Relaxed structures: SnGe4

Biaxial strain was applied to SnGe4 in the (010) plane. Positive strain is tensile. Indices refer to the conventional cell of the ordered crystal (Cm). On the cubic axes of the simpler crystal in which Ge and Sn aren't told apart, (010) is of the type {110}. The atoms and the rest of the lattice relaxed, so that the only stress is the imposed one.

SnGe4 (started in R3m), relaxed in SCAN (VASP):
{"group": "Cm", "cell": {"a": 7.195, "b": 4.154, "c": 17.111, "beta": 98.05}, "sites": [["Ge", "2a", 0.0463, 0.5, 0.6407], ["Ge", "2a", 0.1501, 0, 0.4498], ["Ge", "2a", 0.1979, 0, 0.5956], ["Ge", "2a", 0.2535, 0.5, 0.2597], ["Ge", "2a", 0.3018, 0.5, 0.4047], ["Ge", "2a", 0.3483, 0, 0.0452], ["Ge", "2a", 0.4519, 0.5, 0.855], ["Ge", "2a", 0.5, 0.5, 0], ["Sn", "2a", 0.0993, 0.5, 0.7974], ["Sn", "2a", 0.4008, 0, 0.2018]]}

SnGe4 (R3m), -1.2% biaxial strain in the (010) plane, relaxed in PBE (VASP):
{"group": "Cm", "cell": {"a": 7.206, "b": 4.242, "c": 17.103, "beta": 98.04}, "sites": [["Ge", "2a", 0.0482, 0.5, 0.6404], ["Ge", "2a", 0.1499, 0, 0.4494], ["Ge", "2a", 0.1984, 0, 0.596], ["Ge", "2a", 0.2539, 0.5, 0.2593], ["Ge", "2a", 0.3002, 0.5, 0.4052], ["Ge", "2a", 0.3495, 0, 0.0447], ["Ge", "2a", 0.453, 0.5, 0.8547], ["Ge", "2a", 0.4999, 0.5, 0.0006], ["Sn", "2a", 0.0981, 0.5, 0.7976], ["Sn", "2a", 0.399, 0, 0.202]]}

SnGe4 (R3m), +1.2% biaxial strain in the (010) plane, relaxed in PBE (VASP):
{"group": "Cm", "cell": {"a": 7.381, "b": 4.187, "c": 17.519, "beta": 98.04}, "sites": [["Ge", "2a", 0.0491, 0, 0.1448], ["Ge", "2a", 0.1522, 0.5, 0.9548], ["Ge", "2a", 0.1977, 0, 0.5956], ["Ge", "2a", 0.248, 0, 0.7403], ["Ge", "2a", 0.3012, 0.5, 0.4045], ["Ge", "2a", 0.3505, 0.5, 0.5501], ["Ge", "2a", 0.454, 0, 0.359], ["Ge", "2a", 0.4994, 0.5, 0], ["Sn", "2a", 0.0986, 0.5, 0.7984], ["Sn", "2a", 0.3994, 0, 0.2026]]}

SnGe4 (R3m), +2.4% biaxial strain in the (010) plane, relaxed in PBE (VASP):
{"group": "Cm", "cell": {"a": 7.469, "b": 4.149, "c": 17.726, "beta": 98.04}, "sites": [["Ge", "2a", 0.0504, 0, 0.1442], ["Ge", "2a", 0.1529, 0.5, 0.9545], ["Ge", "2a", 0.1969, 0, 0.5958], ["Ge", "2a", 0.2501, 0, 0.7397], ["Ge", "2a", 0.3005, 0.5, 0.4049], ["Ge", "2a", 0.3512, 0.5, 0.5497], ["Ge", "2a", 0.4546, 0, 0.3589], ["Ge", "2a", 0.4983, 0.5, 0.0003], ["Sn", "2a", 0.0974, 0.5, 0.7988], ["Sn", "2a", 0.3977, 0, 0.2032]]}

SnGe4 (R3m), +2.4% biaxial strain in the (010) plane, relaxed in SCAN (VASP):
{"group": "Cm", "cell": {"a": 7.365, "b": 4.096, "c": 17.509, "beta": 98.06}, "sites": [["Ge", "2a", 0.0508, 0, 0.1443], ["Ge", "2a", 0.1529, 0.5, 0.9543], ["Ge", "2a", 0.1966, 0, 0.5958], ["Ge", "2a", 0.2492, 0, 0.7396], ["Ge", "2a", 0.3006, 0.5, 0.405], ["Ge", "2a", 0.3507, 0.5, 0.5497], ["Ge", "2a", 0.4546, 0, 0.359], ["Ge", "2a", 0.4988, 0.5, 0.0005], ["Sn", "2a", 0.097, 0.5, 0.7986], ["Sn", "2a", 0.3986, 0, 0.2032]]}

SnGe4 (R3m), +2.4% biaxial strain in the (010) plane, other dimensions held, relaxed in PBE (VASP):
{"group": "Cm", "cell": {"a": 7.469, "b": 4.215, "c": 17.726, "beta": 98.04}, "sites": [["Ge", "2a", 0.0498, 0, 0.1446], ["Ge", "2a", 0.1526, 0.5, 0.9547], ["Ge", "2a", 0.1974, 0, 0.5957], ["Ge", "2a", 0.2485, 0, 0.7401], ["Ge", "2a", 0.3009, 0.5, 0.4047], ["Ge", "2a", 0.3507, 0.5, 0.5499], ["Ge", "2a", 0.4541, 0, 0.3589], ["Ge", "2a", 0.4993, 0.5, 0.0002], ["Sn", "2a", 0.0979, 0.5, 0.7984], ["Sn", "2a", 0.3989, 0, 0.2027]]}
